Relaxed structures: ScSb3Se2Te4

In ScSb3Se2Te4, every Sc atom was replaced by In or Bi. Each began in the structure of ScSb3Se2Te4, and the atoms and the lattice relaxed within its symmetry.

ScSb3Se2Te4 (Pm), relaxed in PBE+D3(BJ) (VASP):
{"group": "Pm", "cell": {"a": 7.232, "b": 4.114, "c": 10.107, "beta": 104.15}, "sites": [["Sb", "1a", 0.8992, 0, 0.6898], ["Sb", "1b", 0.3853, 0.5, 0.6731], ["Sb", "1b", 0.5934, 0.5, 0.3044], ["Sc", "1a", 0.1195, 0, 0.3362], ["Se", "1a", 0.4799, 0, 0.4914], ["Se", "1b", 0.013, 0.5, 0.4847], ["Te", "1a", 0.2878, 0, 0.8601], ["Te", "1a", 0.7337, 0, 0.147], ["Te", "1b", 0.2035, 0.5, 0.1527], ["Te", "1b", 0.7846, 0.5, 0.8606]]}

InSb3Se2Te4 (Pm), relaxed in PBE+D3(BJ) (VASP):
{"group": "Pm", "cell": {"a": 7.242, "b": 4.183, "c": 9.982, "beta": 103.43}, "sites": [["In", "1a", 0.1092, 0, 0.3217], ["Sb", "1a", 0.8959, 0, 0.6839], ["Sb", "1b", 0.3885, 0.5, 0.6769], ["Sb", "1b", 0.6009, 0.5, 0.3137], ["Se", "1a", 0.4897, 0, 0.4985], ["Se", "1b", 0.0119, 0.5, 0.4933], ["Te", "1a", 0.2834, 0, 0.8617], ["Te", "1a", 0.7189, 0, 0.1423], ["Te", "1b", 0.216, 0.5, 0.1485], ["Te", "1b", 0.7856, 0.5, 0.8596]]}
